Computed properties of Cu5S4Te (I-4)

This crystal was built from Zn5S4Te (I-4; itself made from ZnS by substitution) by replacing Zn by Mg, then replacing Mg by Cu.

How was it computed?
The geometry is from r2SCAN (VASP, 500 eV cutoff) under symmetry constraints. Single-point runs followed with the hybrid HSE06 (VASP). Values from PBEsol (VASP) and the machine-learned potential MACE-MPA-0 follow a separate relaxation.

Computing times, on virtual CPUs of a shared AMD EPYC server
Method | k-points | One run
r2SCAN (VASP) | 7×7×7 | 3.3 min on 16 CPUs
PBEsol (VASP) | 7×7×7 | 4 min on 2 CPUs
TPSS (VASP) | 7×7×7 | 12 min on 4 CPUs
HSE06 (VASP) | 6×6×6 | 48 min on 16 CPUs
MACE-MPA-0 | n/a | under 1 s on 1 CPU
One run is the wall time to compute the 10-atom cell from scratch, at fixed geometry with those k-points, plus any analysis of its bands, orbitals and charges, which differs between methods. HSE06 (VASP) takes its exact exchange from every second k-point along each axis.

The formation energy's elemental references include the S8 molecule. Optical values are for the mean permittivity over polarisations, from direct transitions, broadened by 0.1 eV or more, and lack excitons, local fields and phonons. They have a k-mesh of their own (10×10×10), which can leave them a few per cent off. Free electrons have Gaussian fillings of 0.2 eV here, and an assumed damping of 0.1 eV. In tests on known metals, the reflectance of orange or red light was typically 5 points off, but up to 30 in coloured ones such as copper and gold. A good reflector's index mostly follows from the damping, and can be several times off. In tests on known crystals, the index and extinction at 193 nm were typically 0.1 off, and at times 0.6. HSE06 tends to make a metal's bands too wide and its moments too large, so a GGA is often nearer to measurement. The density of states is a broadened average over interpolated bands, and can be 20% or more from the value at the Fermi level itself.

Where are the atoms?
Tetragonal, I-4 (No. 82), with a = 8.381 Å, c = 5.277 Å
S 8g (0.403, 0.302, 0.254)
Cu 8g (0.612, 0.221, 0.025), 2a (0, 0, 0)
Te 2c (0, 1/2, 1/4)

What does the calculation predict?
Property | Method and value
Formation energy (eV/atom) | r2SCAN gives −0.241, PBEsol gives −0.176, MACE-MPA-0 gives −0.173
Volume per atom (Å³) | r2SCAN gives 18.53, PBEsol gives 18.12, MACE-MPA-0 gives 19.23
Reflectance at 589 nm (%) | r2SCAN gives 80.0, PBEsol gives 78.0
Refractive index at 589 nm | r2SCAN gives 0.31, PBEsol gives 0.34
Extinction coefficient at 193 nm | r2SCAN gives 1.82, PBEsol gives 1.78
Bulk modulus (GPa) | MACE-MPA-0 gives 71
Density of states at E_F (states/eV per atom) | r2SCAN gives 0.77, HSE06 gives 0.55, PBEsol gives 0.76

It has no band gap in r2SCAN, and the states at the Fermi level are mainly Cu d and S p. It has none in HSE06 either.

What is known of its stability?
At 0 K, MACE-MPA-0 finds no imaginary vibration in a supercell of 80 atoms.